Relaxed structures: CrB

Shear strain was applied to CrB between [110] and [001]. The strain is the decrease of the right angle between them, in hundredths of a radian. Only the atoms relaxed in the strained cells.

CrB (I41/amd), +2.25% shear strain between [110] and [001], relaxed in r2SCAN (VASP):
{"group": "C2/c", "cell": {"a": 4.105, "b": 4.105, "c": 8.023, "beta": 103.53}, "sites": [["B", "8f", 0.1567, 0.3751, 0.5652], ["Cr", "8f", 0.1958, 0.1249, 0.1454]]}

CrB (I41/amd), +2.25% shear strain between [110] and [001], relaxed in PBEsol (VASP):
{"group": "C2/c", "cell": {"a": 4.091, "b": 4.091, "c": 7.989, "beta": 103.54}, "sites": [["B", "8f", 0.157, 0.3752, 0.5657], ["Cr", "8f", 0.1957, 0.1249, 0.1451]]}

CrB (I41/amd), +4.5% shear strain between [110] and [001], relaxed in r2SCAN (VASP):
{"group": "C2/c", "cell": {"a": 4.106, "b": 4.105, "c": 7.98, "beta": 102.32}, "sites": [["B", "8f", 0.1558, 0.3752, 0.5653], ["Cr", "8f", 0.1939, 0.1249, 0.1454]]}

CrB (I41/amd), +4.5% shear strain between [110] and [001], relaxed in PBEsol (VASP):
{"group": "C2/c", "cell": {"a": 4.092, "b": 4.091, "c": 7.946, "beta": 102.33}, "sites": [["B", "8f", 0.1561, 0.3753, 0.5658], ["Cr", "8f", 0.1939, 0.1249, 0.1451]]}

CrB (I41/amd), +6.75% shear strain between [110] and [001], relaxed in r2SCAN (VASP):
{"group": "C2/c", "cell": {"a": 4.107, "b": 4.105, "c": 7.937, "beta": 101.09}, "sites": [["B", "8f", 0.155, 0.3753, 0.5655], ["Cr", "8f", 0.1919, 0.1248, 0.1453]]}

CrB (I41/amd), +6.75% shear strain between [110] and [001], relaxed in PBEsol (VASP):
{"group": "C2/c", "cell": {"a": 4.093, "b": 4.091, "c": 7.903, "beta": 101.11}, "sites": [["B", "8f", 0.1553, 0.3754, 0.5659], ["Cr", "8f", 0.192, 0.1248, 0.145]]}
